Relaxed structures: Hf2MoSiC4

A uniaxial stress strained Hf2MoSiC4 along [1-100]. Positive strain is tensile. Indices refer to the conventional cell of the ordered crystal (P3m1). The atoms and the rest of the lattice relaxed, so that the only stress is the imposed one.

Hf2MoSiC4 (P3m1), relaxed in r2SCAN (our DFT code):
{"group": "P3m1", "cell": {"a": 3.344, "c": 11.277}, "sites": [["C", "1a", 0, 0, 0.009], ["C", "1a", 0, 0, 0.5182], ["C", "1b", "1/3", "2/3", 0.245], ["C", "1c", "2/3", "1/3", 0.737], ["Hf", "1b", "1/3", "2/3", 0.4409], ["Hf", "1c", "2/3", "1/3", 0.932], ["Mo", "1a", 0, 0, 0.184], ["Si", "1a", 0, 0, 0.6858]]}

Hf2MoSiC4 (P3m1), relaxed in optB88-vdW (VASP):
{"group": "P3m1", "cell": {"a": 3.352, "c": 11.343}, "sites": [["C", "1a", 0, 0, 0.0096], ["C", "1a", 0, 0, 0.5184], ["C", "1b", "1/3", "2/3", 0.245], ["C", "1c", "2/3", "1/3", 0.7372], ["Hf", "1b", "1/3", "2/3", 0.4403], ["Hf", "1c", "2/3", "1/3", 0.9315], ["Mo", "1a", 0, 0, 0.1842], ["Si", "1a", 0, 0, 0.6859]]}

Hf2MoSiC4 (P3m1), relaxed in r2SCAN-L (VASP):
{"group": "P3m1", "cell": {"a": 3.349, "c": 11.294}, "sites": [["C", "1a", 0, 0, 0.0088], ["C", "1a", 0, 0, 0.5185], ["C", "1b", "1/3", "2/3", 0.2455], ["C", "1c", "2/3", "1/3", 0.7369], ["Hf", "1b", "1/3", "2/3", 0.4411], ["Hf", "1c", "2/3", "1/3", 0.9316], ["Mo", "1a", 0, 0, 0.184], ["Si", "1a", 0, 0, 0.6856]]}

Hf2MoSiC4 (P3m1), relaxed in HSE06 (our DFT code):
{"group": "P3m1", "cell": {"a": 3.338, "c": 11.256}, "sites": [["C", "1a", 0, 0, 0.0103], ["C", "1a", 0, 0, 0.5183], ["C", "1b", "1/3", "2/3", 0.2438], ["C", "1c", "2/3", "1/3", 0.7372], ["Hf", "1b", "1/3", "2/3", 0.4405], ["Hf", "1c", "2/3", "1/3", 0.9324], ["Mo", "1a", 0, 0, 0.1837], ["Si", "1a", 0, 0, 0.6859]]}

Hf2MoSiC4 (P3m1), relaxed in AM05 (SIESTA):
{"group": "P3m1", "cell": {"a": 3.326, "c": 11.263}, "sites": [["C", "1a", 0, 0, 0.0098], ["C", "1a", 0, 0, 0.5178], ["C", "1b", "1/3", "2/3", 0.2446], ["C", "1c", "2/3", "1/3", 0.7375], ["Hf", "1b", "1/3", "2/3", 0.4397], ["Hf", "1c", "2/3", "1/3", 0.9316], ["Mo", "1a", 0, 0, 0.1844], ["Si", "1a", 0, 0, 0.6866]]}

Hf2MoSiC4 (P3m1), +1.5% uniaxial strain along [1-100], relaxed in r2SCAN (our DFT code):
{"group": "Cm", "cell": {"a": 5.876, "b": 3.326, "c": 11.241, "beta": 90.47}, "sites": [["C", "2a", 0.0036, 0, 0.5177], ["C", "2a", 0.168, 0.5, 0.2446], ["C", "2a", 0.3368, 0, 0.7372], ["C", "2a", 0.4955, 0.5, 0.0089], ["Hf", "2a", 0.1711, 0.5, 0.441], ["Hf", "2a", 0.3262, 0, 0.9325], ["Mo", "2a", 0.4975, 0.5, 0.1843], ["Si", "2a", 0.0012, 0, 0.6857]]}

Hf2MoSiC4 (P3m1), +1.5% uniaxial strain along [1-100], relaxed in PBEsol (our DFT code) (doubtful: the cells may differ in a second way, such as a distortion that only some of them made, so their differences needn't come from the stated change):
{"group": "Cm", "cell": {"a": 5.839, "b": 3.296, "c": 11.222, "beta": 92.13}, "sites": [["C", "2a", 0.0139, 0, 0.5181], ["C", "2a", 0.165, 0.5, 0.2439], ["C", "2a", 0.3533, 0, 0.7377], ["C", "2a", 0.4793, 0.5, 0.0105], ["Hf", "2a", 0.177, 0.5, 0.4397], ["Hf", "2a", 0.3086, 0, 0.9311], ["Mo", "2a", 0.4906, 0.5, 0.1848], ["Si", "2a", 0.0123, 0, 0.6861]]}

Hf2MoSiC4 (P3m1), +1.5% uniaxial strain along [1-100], relaxed in r2SCAN-L (VASP):
{"group": "Cm", "cell": {"a": 5.886, "b": 3.331, "c": 11.256, "beta": 90.62}, "sites": [["C", "2a", 0.0042, 0, 0.518], ["C", "2a", 0.168, 0.5, 0.245], ["C", "2a", 0.3381, 0, 0.7371], ["C", "2a", 0.4944, 0.5, 0.0087], ["Hf", "2a", 0.1713, 0.5, 0.4411], ["Hf", "2a", 0.3249, 0, 0.9322], ["Mo", "2a", 0.4971, 0.5, 0.1844], ["Si", "2a", 0.0019, 0, 0.6855]]}

Hf2MoSiC4 (P3m1), +1.5% uniaxial strain along [1-100], relaxed in HSE06 (our DFT code):
{"group": "Cm", "cell": {"a": 5.865, "b": 3.315, "c": 11.227, "beta": 90.82}, "sites": [["C", "2a", 0.0063, 0, 0.518], ["C", "2a", 0.168, 0.5, 0.2436], ["C", "2a", 0.3408, 0, 0.7374], ["C", "2a", 0.491, 0.5, 0.0101], ["Hf", "2a", 0.173, 0.5, 0.4406], ["Hf", "2a", 0.3216, 0, 0.9327], ["Mo", "2a", 0.4953, 0.5, 0.1839], ["Si", "2a", 0.0039, 0, 0.6858]]}

Hf2MoSiC4 (P3m1), +1.5% uniaxial strain along [1-100], relaxed in AM05 (SIESTA) (doubtful: the cells may differ in a second way, such as a distortion that only some of them made, so their differences needn't come from the stated change):
{"group": "Cm", "cell": {"a": 5.846, "b": 3.303, "c": 11.229, "beta": 91.74}, "sites": [["C", "2a", 0.0114, 0, 0.5175], ["C", "2a", 0.1659, 0.5, 0.2441], ["C", "2a", 0.3488, 0, 0.7379], ["C", "2a", 0.4833, 0.5, 0.0099], ["Hf", "2a", 0.1756, 0.5, 0.4398], ["Hf", "2a", 0.3128, 0, 0.9316], ["Mo", "2a", 0.4923, 0.5, 0.1848], ["Si", "2a", 0.0098, 0, 0.6864]]}

Hf2MoSiC4 (P3m1), +2.25% uniaxial strain along [1-100], relaxed in r2SCAN (our DFT code):
{"group": "Cm", "cell": {"a": 5.92, "b": 3.319, "c": 11.218, "beta": 90.6}, "sites": [["C", "2a", 0.0047, 0, 0.5174], ["C", "2a", 0.1689, 0.5, 0.2444], ["C", "2a", 0.3375, 0, 0.7373], ["C", "2a", 0.4944, 0.5, 0.0088], ["Hf", "2a", 0.1728, 0.5, 0.4411], ["Hf", "2a", 0.324, 0, 0.9328], ["Mo", "2a", 0.4969, 0.5, 0.1845], ["Si", "2a", 0.0009, 0, 0.6856]]}

Hf2MoSiC4 (P3m1), +2.25% uniaxial strain along [1-100], relaxed in PBEsol (our DFT code) (doubtful: the cells may differ in a second way, such as a distortion that only some of them made, so their differences needn't come from the stated change):
{"group": "Cm", "cell": {"a": 5.882, "b": 3.291, "c": 11.195, "beta": 91.83}, "sites": [["C", "2a", 0.0123, 0, 0.5177], ["C", "2a", 0.1669, 0.5, 0.2436], ["C", "2a", 0.3489, 0, 0.7376], ["C", "2a", 0.4828, 0.5, 0.0103], ["Hf", "2a", 0.1772, 0.5, 0.4398], ["Hf", "2a", 0.3113, 0, 0.9317], ["Mo", "2a", 0.492, 0.5, 0.1851], ["Si", "2a", 0.0087, 0, 0.6862]]}

Hf2MoSiC4 (P3m1), +2.25% uniaxial strain along [1-100], relaxed in optB88-vdW (VASP):
{"group": "Cm", "cell": {"a": 5.936, "b": 3.326, "c": 11.281, "beta": 90.93}, "sites": [["C", "2a", 0.0067, 0, 0.5175], ["C", "2a", 0.1684, 0.5, 0.2443], ["C", "2a", 0.3407, 0, 0.7375], ["C", "2a", 0.4913, 0.5, 0.0094], ["Hf", "2a", 0.174, 0.5, 0.4404], ["Hf", "2a", 0.3206, 0, 0.9323], ["Mo", "2a", 0.4954, 0.5, 0.1848], ["Si", "2a", 0.0029, 0, 0.6857]]}

Hf2MoSiC4 (P3m1), +2.25% uniaxial strain along [1-100], relaxed in r2SCAN-L (VASP):
{"group": "Cm", "cell": {"a": 5.93, "b": 3.323, "c": 11.232, "beta": 90.74}, "sites": [["C", "2a", 0.0053, 0, 0.5176], ["C", "2a", 0.1689, 0.5, 0.2447], ["C", "2a", 0.3389, 0, 0.7372], ["C", "2a", 0.4933, 0.5, 0.0086], ["Hf", "2a", 0.1731, 0.5, 0.4412], ["Hf", "2a", 0.3227, 0, 0.9325], ["Mo", "2a", 0.4964, 0.5, 0.1847], ["Si", "2a", 0.0015, 0, 0.6855]]}

Hf2MoSiC4 (P3m1), +2.25% uniaxial strain along [1-100], relaxed in HSE06 (our DFT code):
{"group": "Cm", "cell": {"a": 5.909, "b": 3.307, "c": 11.205, "beta": 90.93}, "sites": [["C", "2a", 0.0073, 0, 0.5177], ["C", "2a", 0.169, 0.5, 0.2433], ["C", "2a", 0.3414, 0, 0.7375], ["C", "2a", 0.4899, 0.5, 0.01], ["Hf", "2a", 0.1747, 0.5, 0.4406], ["Hf", "2a", 0.3194, 0, 0.933], ["Mo", "2a", 0.4946, 0.5, 0.1841], ["Si", "2a", 0.0035, 0, 0.6858]]}

Hf2MoSiC4 (P3m1), +2.25% uniaxial strain along [1-100], relaxed in AM05 (SIESTA) (doubtful: the cells may differ in a second way, such as a distortion that only some of them made, so their differences needn't come from the stated change):
{"group": "Cm", "cell": {"a": 5.889, "b": 3.296, "c": 11.202, "beta": 91.57}, "sites": [["C", "2a", 0.011, 0, 0.517], ["C", "2a", 0.1672, 0.5, 0.2438], ["C", "2a", 0.3463, 0, 0.738], ["C", "2a", 0.485, 0.5, 0.0098], ["Hf", "2a", 0.1766, 0.5, 0.4398], ["Hf", "2a", 0.3136, 0, 0.9321], ["Mo", "2a", 0.4927, 0.5, 0.1851], ["Si", "2a", 0.0076, 0, 0.6864]]}

Hf2MoSiC4 (P3m1), +2.25% uniaxial strain along [1-100], other dimensions held, relaxed in r2SCAN (our DFT code):
{"group": "Cm", "cell": {"a": 5.921, "b": 3.343, "c": 11.282, "beta": 90.0}, "sites": [["C", "2a", 0.0025, 0, 0.4828], ["C", "2a", 0.1679, 0.5, 0.7557], ["C", "2a", 0.3338, 0, 0.2624], ["C", "2a", 0.4982, 0.5, 0.9911], ["Hf", "2a", 0.1712, 0.5, 0.5589], ["Hf", "2a", 0.3291, 0, 0.0668], ["Mo", "2a", 0.4981, 0.5, 0.8157], ["Si", "2a", 0.4991, 0.5, 0.3146]]}

Hf2MoSiC4 (P3m1), +2.25% uniaxial strain along [1-100], other dimensions held, relaxed in PBEsol (our DFT code):
{"group": "Cm", "cell": {"a": 5.881, "b": 3.321, "c": 11.256, "beta": 90.0}, "sites": [["C", "2a", 0.0033, 0, 0.4827], ["C", "2a", 0.1675, 0.5, 0.7566], ["C", "2a", 0.3338, 0, 0.2624], ["C", "2a", 0.4976, 0.5, 0.9897], ["Hf", "2a", 0.172, 0.5, 0.5602], ["Hf", "2a", 0.3285, 0, 0.0674], ["Mo", "2a", 0.4976, 0.5, 0.8152], ["Si", "2a", 0.4997, 0.5, 0.3138]]}

Hf2MoSiC4 (P3m1), +2.25% uniaxial strain along [1-100], other dimensions held, relaxed in r2SCAN-L (VASP):
{"group": "Cm", "cell": {"a": 5.931, "b": 3.349, "c": 11.296, "beta": 90.0}, "sites": [["C", "2a", 0.0024, 0, 0.4826], ["C", "2a", 0.1679, 0.5, 0.7553], ["C", "2a", 0.3339, 0, 0.2625], ["C", "2a", 0.4982, 0.5, 0.9913], ["Hf", "2a", 0.1711, 0.5, 0.5588], ["Hf", "2a", 0.3292, 0, 0.0671], ["Mo", "2a", 0.4981, 0.5, 0.8155], ["Si", "2a", 0.4991, 0.5, 0.3147]]}

Hf2MoSiC4 (P3m1), +2.25% uniaxial strain along [1-100], other dimensions held, relaxed in HSE06 (our DFT code):
{"group": "Cm", "cell": {"a": 5.91, "b": 3.337, "c": 11.261, "beta": 90.0}, "sites": [["C", "2a", 0.0035, 0, 0.4826], ["C", "2a", 0.1682, 0.5, 0.7569], ["C", "2a", 0.3346, 0, 0.2623], ["C", "2a", 0.4967, 0.5, 0.9899], ["Hf", "2a", 0.1722, 0.5, 0.5594], ["Hf", "2a", 0.328, 0, 0.0665], ["Mo", "2a", 0.497, 0.5, 0.8161], ["Si", "2a", 0.4999, 0.5, 0.3144]]}

Hf2MoSiC4 (P3m1), +2.25% uniaxial strain along [1-100], other dimensions held, relaxed in AM05 (SIESTA):
{"group": "Cm", "cell": {"a": 5.889, "b": 3.325, "c": 11.264, "beta": 90.0}, "sites": [["C", "2a", 0.0032, 0, 0.4833], ["C", "2a", 0.1676, 0.5, 0.7563], ["C", "2a", 0.3335, 0, 0.262], ["C", "2a", 0.4977, 0.5, 0.9902], ["Hf", "2a", 0.172, 0.5, 0.5602], ["Hf", "2a", 0.3285, 0, 0.0672], ["Mo", "2a", 0.4976, 0.5, 0.8152], ["Si", "2a", 0.4998, 0.5, 0.3136]]}
